Relaxed structures from a DFT study of interstitial N in As2Te3 (C2/m)

They can include metastable forms and reference structures, such as a clean host or a free molecule. Learned potentials proposed many of the starting structures, and made any amorphous part.

A periodic cell (20 As, 1 N and 30 Te atoms, charge -3), relaxed in r2SCAN+rVV10:
51
Lattice="-0.8559 0 9.9521 7.3066 -10.0542 0.0239 7.3066 10.0542 0.0239" pbc="T T T"
Te 5.404 -6.018 0.443
Te 5.402 -2.026 0.438
Te 12.774 0.047 0.497
Te 5.469 1.967 0.478
Te 5.612 6.038 0.504
As 10.278 -4.021 1.29
As 10.067 0.142 1.339
As 2.749 1.866 1.338
As 2.854 -2.039 1.4
As 10.163 4.043 1.429
Te 7.352 -4.021 2.438
Te 7.391 -8.113 2.634
Te 7.38 0.057 2.61
Te 7.352 4.075 2.743
Te 7.355 7.984 2.753
Te 3.554 -4.03 3.366
Te 10.998 -1.724 3.406
Te 3.69 3.739 3.386
Te 3.512 -0.036 3.464
Te 10.805 2.034 3.484
As 8.541 -5.669 4.206
As 8.539 -2.354 4.192
As 0.988 0.036 4.164
As 8.277 1.967 4.17
As 8.37 6.028 4.251
N 9.379 -4.013 4.828
As 4.024 6.039 4.908
As 5.379 -6.032 5.823
As 5.373 -2.013 5.827
As 5.533 2.024 5.838
As 12.858 -0.017 5.867
Te 2.873 -1.998 6.609
Te 10.345 -0.044 6.637
Te 3.022 2.059 6.62
Te 10.186 3.999 6.631
Te 9.95 -4.025 7.147
Te 6.368 4.129 7.112
Te 6.375 7.931 7.122
Te 6.425 -7.957 7.342
Te 6.294 -4.022 7.344
Te 6.423 -0.084 7.34
As 3.584 -4.018 8.533
As 11.264 -1.98 8.577
As 3.697 0.065 8.599
As 11.006 1.956 8.613
As 3.958 3.994 8.555
Te 1.072 -0.015 9.499
Te 8.383 2.022 9.509
Te 8.492 -6.056 9.622
Te 8.491 -2 9.611
Te 8.316 6.029 9.612

A periodic cell (20 As, 1 N and 30 Te atoms, charge -1), relaxed in r2SCAN+rVV10:
51
Lattice="-0.8559 0 9.9521 7.3066 -10.0542 0.0239 7.3066 10.0542 0.0239" pbc="T T T"
Te 5.498 -6.056 0.344
Te 5.466 -1.944 0.38
Te 12.741 -0.077 0.427
Te 5.38 2.093 0.45
Te 5.324 6.014 0.461
As 2.905 -1.958 1.326
As 10.216 -0.004 1.39
As 10.292 3.982 1.412
As 10.033 -4.019 1.484
As 2.854 2.057 1.512
Te 7.189 -3.818 2.578
Te 7.424 -8.246 2.718
Te 7.43 0.189 2.692
Te 7.554 4.049 2.822
Te 7.498 7.922 2.76
Te 3.64 0.007 3.426
Te 11.049 1.983 3.428
Te 3.459 4.034 3.436
Te 3.779 -4.018 3.465
Te 10.773 -2.008 3.477
As 8.232 -1.886 4.098
N 7.285 -5.007 4.2
As 1.135 -0.108 4.192
As 8.571 2.05 4.274
As 8.584 6.024 4.309
As 8.335 -6.397 4.529
As 5.118 -5.845 5.513
As 5.257 -1.952 5.77
As 12.642 -0.032 5.799
As 5.214 2.035 5.792
As 5.286 6.036 5.827
Te 2.796 -1.985 6.636
Te 10.159 -0.033 6.62
Te 10.105 -4.018 6.651
Te 2.736 1.962 6.71
Te 10.059 4.027 6.75
Te 6.241 -8.006 7.117
Te 6.237 -4.008 7.165
Te 6.285 0.081 7.257
Te 6.243 4.002 7.304
Te 6.328 8.01 7.31
As 10.965 2.007 8.481
As 3.67 -4.008 8.578
As 3.627 0.097 8.608
As 3.522 4.087 8.615
As 10.935 -2.051 8.676
Te 8.38 -1.978 9.607
Te 1.091 -0.012 9.63
Te 8.438 2.043 9.635
Te 8.298 -6.039 9.663
Te 8.444 6.013 9.674

A periodic cell (20 As, 1 N and 30 Te atoms, charge -3), relaxed in r2SCAN+rVV10:
51
Lattice="-0.8559 0 9.9521 7.3066 -10.0542 0.0239 7.3066 10.0542 0.0239" pbc="T T T"
Te 5.455 -1.913 0.432
Te 5.334 2.041 0.448
Te 5.436 -6.07 0.454
Te 12.752 0.002 0.482
Te 5.209 5.949 0.494
As 2.852 -1.999 1.246
As 9.919 -4.019 1.436
As 10.216 3.959 1.428
As 10.271 0.128 1.517
As 2.875 1.922 1.55
Te 7.057 -3.689 2.494
Te 7.295 7.962 2.522
Te 7.354 -8.182 2.789
Te 7.416 0.225 2.784
Te 7.419 3.96 2.762
Te 3.491 -4.005 3.341
Te 10.751 -2.012 3.52
Te 3.501 -0.07 3.486
Te 11.015 2.1 3.507
Te 3.413 4.013 3.451
As 8.228 -1.897 4.122
As 0.968 -0.197 4.113
As 8.323 6.056 4.132
N 7.331 -4.937 4.198
As 8.516 2.085 4.354
As 8.371 -6.426 4.593
As 5.767 -5.042 5.329
As 5.623 -2.511 5.781
As 5.227 2.081 5.776
As 12.714 -0.14 5.877
As 5.283 6.077 5.895
Te 3.133 -2.118 6.508
Te 10.164 0.001 6.606
Te 10.084 -3.982 6.663
Te 2.703 1.893 6.666
Te 10.225 4.085 6.669
Te 6.267 -8.129 7.091
Te 6.338 0.25 7.244
Te 6.192 4.029 7.304
Te 6.359 7.95 7.439
Te 6.63 -4.026 7.659
As 10.916 2.095 8.305
As 3.68 -4.201 8.541
As 3.738 -0.019 8.456
As 3.439 4.024 8.573
As 10.941 -2.016 8.821
Te 1.073 -0.022 9.52
Te 8.385 2.019 9.624
Te 8.461 5.992 9.581
Te 8.232 -6.108 9.696
Te 8.376 -1.874 9.708

A periodic cell (20 As, 1 N and 30 Te atoms, charge -1), relaxed in HSE06:
51
Lattice="-0.8559 0 9.9521 7.3066 -10.0542 0.0239 7.3066 10.0542 0.0239" pbc="T T T"
Te 5.509 -6.043 0.298
Te 5.455 -1.933 0.317
Te 12.742 -0.076 0.416
Te 5.357 2.082 0.435
Te 5.333 6.011 0.453
As 2.921 -1.964 1.295
As 10.247 -0.016 1.39
As 10.341 3.969 1.375
As 10.032 -4.035 1.518
As 2.879 2.083 1.57
Te 7.262 -3.783 2.503
Te 7.498 0.212 2.668
Te 7.481 -8.289 2.802
Te 7.634 4.038 2.805
Te 7.6 7.914 2.805
Te 3.721 0.027 3.418
Te 11.111 1.978 3.418
Te 3.821 -4.03 3.519
Te 10.773 -2.016 3.502
Te 3.409 4.044 3.463
N 7.268 -4.997 4.046
As 8.254 -1.869 4.067
As 1.25 -0.134 4.24
As 8.643 2.054 4.249
As 8.643 5.99 4.31
As 8.273 -6.329 4.537
As 4.977 -5.863 5.516
As 5.149 -1.944 5.728
As 12.595 -0.054 5.788
As 5.131 2.043 5.797
As 5.241 6.03 5.848
Te 10.089 -4.021 6.682
Te 2.742 -1.984 6.679
Te 10.146 -0.033 6.657
Te 2.679 1.988 6.73
Te 9.999 4.012 6.77
Te 6.192 -8.025 7.082
Te 6.159 -4.005 7.089
Te 6.203 0.082 7.213
Te 6.194 4.001 7.292
Te 6.291 8.005 7.296
As 10.96 1.984 8.432
As 3.709 -3.997 8.6
As 3.577 0.117 8.591
As 10.949 -2.069 8.72
As 3.517 4.109 8.652
Te 8.407 -1.972 9.646
Te 8.319 -6.017 9.717
Te 1.087 -0.029 9.657
Te 8.469 2.037 9.672
Te 8.481 6.013 9.709

A periodic cell (20 As, 1 N and 30 Te atoms, charge -3), relaxed in HSE06:
51
Lattice="-0.8559 0 9.9521 7.3066 -10.0542 0.0239 7.3066 10.0542 0.0239" pbc="T T T"
Te 5.434 -6.065 0.444
Te 5.467 -1.902 0.425
Te 5.286 2.05 0.446
Te 12.716 -0.021 0.477
Te 5.171 5.958 0.482
As 2.895 -1.993 1.237
As 10.243 3.968 1.393
As 9.94 -4.017 1.456
As 10.259 0.138 1.486
As 2.86 1.905 1.549
Te 7.084 -3.668 2.543
Te 7.329 7.961 2.539
Te 7.401 0.23 2.722
Te 7.405 3.982 2.71
Te 7.35 -8.199 2.811
Te 3.5 -4.02 3.341
Te 3.38 3.998 3.442
Te 10.748 -1.999 3.513
Te 3.5 -0.051 3.47
Te 10.978 2.088 3.467
As 8.245 -1.838 4.106
As 0.987 -0.202 4.116
As 8.345 6.038 4.099
N 7.314 -4.94 4.185
As 8.482 2.103 4.26
As 8.353 -6.416 4.584
As 5.774 -5.049 5.335
As 5.617 -2.552 5.771
As 5.221 2.098 5.817
As 12.71 -0.147 5.905
As 5.252 6.073 5.902
Te 3.157 -2.121 6.508
Te 10.182 0.019 6.63
Te 10.08 -3.999 6.686
Te 2.721 1.899 6.697
Te 10.258 4.064 6.685
Te 6.279 -8.16 7.141
Te 6.319 0.263 7.268
Te 6.158 4.053 7.333
Te 6.308 7.941 7.447
Te 6.63 -4.033 7.658
As 10.954 2.082 8.307
As 3.691 -4.224 8.519
As 3.765 -0.023 8.465
As 3.403 4.027 8.595
As 10.9 -2.009 8.829
Te 1.107 -0.045 9.538
Te 8.428 2.019 9.617
Te 8.508 6.015 9.575
Te 8.251 -6.098 9.724
Te 8.373 -1.885 9.727

A periodic cell (20 As, 1 N and 30 Te atoms, charge -1), relaxed in DD-RSH-CAM:
51
Lattice="-0.8559 0 9.9521 7.3066 -10.0542 0.0239 7.3066 10.0542 0.0239" pbc="T T T"
Te 5.515 -6.045 0.293
Te 5.467 -1.935 0.314
Te 12.749 -0.057 0.409
Te 5.383 2.083 0.432
Te 5.357 6.015 0.466
As 2.909 -1.973 1.313
As 10.229 -0.026 1.394
As 10.32 3.978 1.386
As 10.046 -4.037 1.515
As 2.868 2.079 1.552
Te 7.254 -3.8 2.486
Te 7.511 0.224 2.688
Te 7.499 -8.284 2.79
Te 7.62 7.927 2.839
Te 7.658 4.037 2.851
Te 3.77 0.035 3.423
Te 11.158 1.977 3.423
Te 3.851 -4.012 3.494
Te 10.776 -2.017 3.512
Te 3.416 4.052 3.489
N 7.253 -4.989 4.053
As 8.24 -1.884 4.071
As 1.291 -0.115 4.268
As 8.692 2.056 4.299
As 8.682 6.003 4.357
As 8.263 -6.319 4.542
As 4.948 -5.893 5.5
As 5.099 -1.956 5.682
As 5.097 2.034 5.743
As 12.585 -0.044 5.761
As 5.248 6.034 5.818
Te 10.094 -4.01 6.696
Te 2.687 -1.981 6.672
Te 10.132 -0.046 6.658
Te 2.654 2.002 6.745
Te 9.954 4.006 6.754
Te 6.176 -8.016 7.083
Te 6.13 -4.009 7.07
Te 6.179 0.077 7.173
Te 6.183 3.99 7.267
Te 6.286 8.011 7.291
As 10.964 1.959 8.466
As 3.712 -4.005 8.59
As 3.596 0.112 8.59
As 3.55 4.094 8.649
As 10.96 -2.074 8.702
Te 8.402 -1.982 9.639
Te 8.322 -6.019 9.712
Te 1.077 -0.008 9.666
Te 8.445 2.035 9.677
Te 8.46 6.014 9.722

A periodic cell (20 As, 1 N and 30 Te atoms, charge -3), relaxed in DD-RSH-CAM:
51
Lattice="-0.8559 0 9.9521 7.3066 -10.0542 0.0239 7.3066 10.0542 0.0239" pbc="T T T"
Te 5.424 -6.072 0.449
Te 5.462 -1.912 0.434
Te 5.319 2.046 0.449
Te 12.728 -0.013 0.486
Te 5.199 5.948 0.49
As 2.861 -1.994 1.248
As 10.216 3.964 1.413
As 9.931 -4.018 1.453
As 10.257 0.126 1.51
As 2.86 1.922 1.546
Te 7.063 -3.687 2.521
Te 7.322 7.966 2.513
Te 7.414 0.23 2.743
Te 7.412 3.962 2.729
Te 7.354 -8.183 2.79
Te 3.506 -4.015 3.34
Te 10.754 -2.01 3.508
Te 3.499 -0.057 3.475
Te 10.998 2.096 3.474
Te 3.398 3.997 3.456
As 8.227 -1.867 4.104
As 0.966 -0.194 4.116
As 8.33 6.048 4.106
N 7.321 -4.944 4.192
As 8.507 2.09 4.314
As 8.354 -6.422 4.592
As 5.774 -5.053 5.33
As 5.626 -2.53 5.779
As 5.21 2.08 5.791
As 12.713 -0.13 5.9
As 5.271 6.077 5.905
Te 3.146 -2.12 6.499
Te 10.169 0.016 6.62
Te 10.079 -3.992 6.683
Te 2.698 1.889 6.687
Te 10.266 4.078 6.655
Te 6.276 -8.12 7.122
Te 6.322 0.256 7.262
Te 6.179 4.025 7.322
Te 6.326 7.955 7.446
Te 6.632 -4.022 7.674
As 10.938 2.092 8.316
As 3.696 -4.198 8.533
As 3.752 -0.024 8.465
As 3.437 4.022 8.586
As 10.922 -2.017 8.815
Te 1.087 -0.019 9.513
Te 8.408 2.005 9.617
Te 8.485 5.998 9.575
Te 8.249 -6.097 9.713
Te 8.375 -1.884 9.725

A periodic cell (20 As and 30 Te atoms), relaxed in HSE06:
50
Lattice="-0.8559 0 9.9521 7.3066 -10.0542 0.0239 7.3066 10.0542 0.0239" pbc="T T T"
Te 5.451 -6.039 0.298
Te 5.41 -1.986 0.307
Te 12.714 -0.017 0.375
Te 5.368 2.034 0.356
Te 5.344 6.026 0.381
As 10.136 -4.001 1.413
As 2.912 -1.997 1.358
As 10.232 0.005 1.422
As 10.286 4.003 1.411
As 2.903 2.036 1.456
Te 7.442 -4.013 2.686
Te 7.516 0.056 2.722
Te 7.505 -8.087 2.764
Te 7.596 4.028 2.768
Te 7.571 8.023 2.786
Te 3.764 -4.027 3.396
Te 10.908 -2.024 3.428
Te 3.717 0.027 3.376
Te 11.046 1.98 3.388
Te 3.601 4.042 3.388
As 8.44 -6.02 4.193
As 8.431 -1.993 4.17
As 1.266 -0.018 4.223
As 8.585 2.017 4.225
As 8.618 6.026 4.245
As 5.195 -6.014 5.693
As 5.177 -1.985 5.711
As 12.564 -0.027 5.79
As 5.182 2.039 5.751
As 5.266 6.035 5.809
Te 10.107 -4.016 6.631
Te 2.748 -1.993 6.612
Te 10.113 -0.015 6.637
Te 2.733 2.037 6.63
Te 10.08 3.999 6.648
Te 6.244 -4.002 7.135
Te 6.253 -8.038 7.182
Te 6.206 0.031 7.185
Te 6.23 4.008 7.259
Te 6.268 8.039 7.271
As 3.554 0.052 8.547
As 10.897 1.993 8.515
As 3.654 -4.009 8.585
As 10.908 -2.022 8.638
As 3.536 4.051 8.582
Te 8.395 -1.993 9.643
Te 8.357 -6.032 9.663
Te 1.082 -0.007 9.657
Te 8.435 2.023 9.651
Te 8.455 6.024 9.671

A periodic cell (20 As and 30 Te atoms), relaxed in DD-RSH-CAM:
50
Lattice="-0.8559 0 9.9521 7.3066 -10.0542 0.0239 7.3066 10.0542 0.0239" pbc="T T T"
Te 5.46 -6.044 0.294
Te 5.42 -1.989 0.303
Te 12.726 -0.024 0.373
Te 5.369 2.028 0.354
Te 5.36 6.016 0.389
As 10.124 -4.016 1.414
As 2.905 -2.015 1.363
As 10.216 -0.005 1.42
As 2.872 2.03 1.438
As 10.268 3.998 1.408
Te 7.443 -4.013 2.678
Te 7.525 0.06 2.738
Te 7.512 -8.104 2.768
Te 7.61 4.008 2.795
Te 7.588 8.021 2.815
Te 3.802 -4.031 3.395
Te 10.9 -2.031 3.427
Te 3.74 0.026 3.385
Te 11.079 1.984 3.395
Te 3.589 4.038 3.395
As 8.415 -6.025 4.204
As 8.422 -2.001 4.19
As 1.294 -0.034 4.272
As 8.622 2.01 4.267
As 8.648 6.018 4.275
As 5.177 -6.03 5.676
As 5.122 -1.978 5.67
As 5.133 2.028 5.709
As 12.543 -0.035 5.756
As 5.24 6.027 5.778
Te 10.077 -4.015 6.632
Te 2.691 -2.003 6.604
Te 10.08 -0.029 6.639
Te 2.687 2.04 6.63
Te 10.053 3.999 6.627
Te 6.198 -3.999 7.116
Te 6.168 0.025 7.147
Te 6.227 -8.053 7.168
Te 6.206 3.995 7.237
Te 6.258 8.028 7.266
As 3.55 0.048 8.548
As 10.905 1.976 8.52
As 3.659 -4.021 8.57
As 10.911 -2.044 8.63
As 3.546 4.046 8.58
Te 8.375 -1.993 9.642
Te 8.411 2.009 9.649
Te 8.336 -6.037 9.658
Te 1.052 -0.008 9.658
Te 8.447 6.017 9.669
